Relaxed structures: HfMoSe2Te2

In HfMoSe2Te2, every Mo atom was replaced by V, Zr, W or Re. Each began in the structure of HfMoSe2Te2, and the atoms and the lattice relaxed within its symmetry.

HfMoSe2Te2 (P-6m2), relaxed in optB88-vdW (VASP):
{"group": "P-6m2", "cell": {"a": 3.572, "c": 13.783}, "sites": [["Hf", "1b", 0, 0, 0.5], ["Mo", "1e", "2/3", "1/3", 0], ["Se", "2g", 0, 0, 0.1164], ["Te", "2i", "2/3", "1/3", 0.3562]]}

HfMoSe2Te2 (P-6m2), relaxed in BEEF-vdW (VASP):
{"group": "P-6m2", "cell": {"a": 3.577, "c": 14.252}, "sites": [["Hf", "1b", 0, 0, 0.5], ["Mo", "1e", "2/3", "1/3", 0], ["Se", "2g", 0, 0, 0.1124], ["Te", "2i", "2/3", "1/3", 0.3606]]}

HfMoSe2Te2 (P-6m2), relaxed in LDA (SIESTA):
{"group": "P-6m2", "cell": {"a": 3.478, "c": 13.352}, "sites": [["Hf", "1b", 0, 0, 0.5], ["Mo", "1e", "2/3", "1/3", 0], ["Se", "2g", 0, 0, 0.1208], ["Te", "2i", "2/3", "1/3", 0.3513]]}

HfVSe2Te2 (P-6m2), spin-polarized, relaxed in optB88-vdW (VASP):
{"group": "P-6m2", "cell": {"a": 3.618, "c": 13.497}, "sites": [["Hf", "1b", 0, 0, 0.5], ["Se", "2g", 0, 0, 0.1134], ["Te", "2i", "2/3", "1/3", 0.3544], ["V", "1e", "2/3", "1/3", 0]]}

HfVSe2Te2 (P-6m2), spin-polarized, relaxed in BEEF-vdW (VASP):
{"group": "P-6m2", "cell": {"a": 3.624, "c": 13.98}, "sites": [["Hf", "1b", 0, 0, 0.5], ["Se", "2g", 0, 0, 0.1099], ["Te", "2i", "2/3", "1/3", 0.3588], ["V", "1e", "2/3", "1/3", 0]]}

HfVSe2Te2 (P-6m2), spin-polarized, relaxed in r2SCAN+rVV10 (VASP):
{"group": "P-6m2", "cell": {"a": 3.641, "c": 13.272}, "sites": [["Hf", "1b", 0, 0, 0.5], ["Se", "2g", 0, 0, 0.1133], ["Te", "2i", "2/3", "1/3", 0.3553], ["V", "1e", "2/3", "1/3", 0]]}

HfZrSe2Te2 (P-6m2), relaxed in optB88-vdW (VASP):
{"group": "P-6m2", "cell": {"a": 3.807, "c": 13.55}, "sites": [["Hf", "1b", 0, 0, 0.5], ["Se", "2g", 0, 0, 0.1228], ["Te", "2i", "2/3", "1/3", 0.3613], ["Zr", "1e", "2/3", "1/3", 0]]}

HfZrSe2Te2 (P-6m2), relaxed in BEEF-vdW (VASP):
{"group": "P-6m2", "cell": {"a": 3.819, "c": 14.463}, "sites": [["Hf", "1b", 0, 0, 0.5], ["Se", "2g", 0, 0, 0.1153], ["Te", "2i", "2/3", "1/3", 0.3696], ["Zr", "1e", "2/3", "1/3", 0]]}

HfZrSe2Te2 (P-6m2), relaxed in r2SCAN+rVV10 (VASP):
{"group": "P-6m2", "cell": {"a": 3.797, "c": 13.589}, "sites": [["Hf", "1b", 0, 0, 0.5], ["Se", "2g", 0, 0, 0.1213], ["Te", "2i", "2/3", "1/3", 0.3633], ["Zr", "1e", "2/3", "1/3", 0]]}

HfWSe2Te2 (P-6m2), relaxed in optB88-vdW (VASP):
{"group": "P-6m2", "cell": {"a": 3.561, "c": 13.856}, "sites": [["Hf", "1b", 0, 0, 0.5], ["Se", "2g", 0, 0, 0.1163], ["Te", "2i", "2/3", "1/3", 0.3566], ["W", "1e", "2/3", "1/3", 0]]}

HfWSe2Te2 (P-6m2), relaxed in BEEF-vdW (VASP):
{"group": "P-6m2", "cell": {"a": 3.562, "c": 14.356}, "sites": [["Hf", "1b", 0, 0, 0.5], ["Se", "2g", 0, 0, 0.1122], ["Te", "2i", "2/3", "1/3", 0.3612], ["W", "1e", "2/3", "1/3", 0]]}

HfWSe2Te2 (P-6m2), relaxed in r2SCAN+rVV10 (VASP):
{"group": "P-6m2", "cell": {"a": 3.548, "c": 13.786}, "sites": [["Hf", "1b", 0, 0, 0.5], ["Se", "2g", 0, 0, 0.1153], ["Te", "2i", "2/3", "1/3", 0.3579], ["W", "1e", "2/3", "1/3", 0]]}

HfReSe2Te2 (P-6m2), unstable to distortion according to a learned potential, relaxed in optB88-vdW (VASP):
{"group": "P-6m2", "cell": {"a": 3.637, "c": 13.449}, "sites": [["Hf", "1b", 0, 0, 0.5], ["Re", "1e", "2/3", "1/3", 0], ["Se", "2g", 0, 0, 0.1122], ["Te", "2i", "2/3", "1/3", 0.3553]]}

HfReSe2Te2 (P-6m2), unstable to distortion according to a learned potential, relaxed in BEEF-vdW (VASP):
{"group": "P-6m2", "cell": {"a": 3.64, "c": 13.928}, "sites": [["Hf", "1b", 0, 0, 0.5], ["Re", "1e", "2/3", "1/3", 0], ["Se", "2g", 0, 0, 0.1079], ["Te", "2i", "2/3", "1/3", 0.3598]]}

HfReSe2Te2 (P-6m2), unstable to distortion according to a learned potential, relaxed in r2SCAN+rVV10 (VASP):
{"group": "P-6m2", "cell": {"a": 3.616, "c": 13.405}, "sites": [["Hf", "1b", 0, 0, 0.5], ["Re", "1e", "2/3", "1/3", 0], ["Se", "2g", 0, 0, 0.1109], ["Te", "2i", "2/3", "1/3", 0.3565]]}

HfReSe2Te2 (P-6m2), unstable to distortion according to a learned potential, relaxed in LDA (SIESTA):
{"group": "P-6m2", "cell": {"a": 3.548, "c": 12.98}, "sites": [["Hf", "1b", 0, 0, 0.5], ["Re", "1e", "2/3", "1/3", 0], ["Se", "2g", 0, 0, 0.1174], ["Te", "2i", "2/3", "1/3", 0.3504]]}

HfVSe2Te2 (P-6m2), held on the lattice of HfMoSe2Te2, spin-polarized, relaxed in rVV10 (our DFT code):
{"group": "P-6m2", "cell": {"a": 3.596, "c": 13.765}, "sites": [["Hf", "1b", 0, 0, 0.5], ["Se", "2g", 0, 0, 0.1129], ["Te", "2i", "2/3", "1/3", 0.354], ["V", "1e", "2/3", "1/3", 0]]}

HfVSe2Te2 (P-6m2), held on the lattice of HfMoSe2Te2, spin-polarized, relaxed in optB88-vdW (VASP):
{"group": "P-6m2", "cell": {"a": 3.572, "c": 13.782}, "sites": [["Hf", "1b", 0, 0, 0.5], ["Se", "2g", 0, 0, 0.1121], ["Te", "2i", "2/3", "1/3", 0.3554], ["V", "1e", "2/3", "1/3", 0]]}

HfVSe2Te2 (P-6m2), held on the lattice of HfMoSe2Te2, spin-polarized, relaxed in BEEF-vdW (VASP):
{"group": "P-6m2", "cell": {"a": 3.577, "c": 14.254}, "sites": [["Hf", "1b", 0, 0, 0.5], ["Se", "2g", 0, 0, 0.1086], ["Te", "2i", "2/3", "1/3", 0.3599], ["V", "1e", "2/3", "1/3", 0]]}

HfVSe2Te2 (P-6m2), held on the lattice of HfMoSe2Te2, spin-polarized, relaxed in r2SCAN+rVV10 (VASP):
{"group": "P-6m2", "cell": {"a": 3.56, "c": 13.718}, "sites": [["Hf", "1b", 0, 0, 0.5], ["Se", "2g", 0, 0, 0.1116], ["Te", "2i", "2/3", "1/3", 0.3566], ["V", "1e", "2/3", "1/3", 0]]}
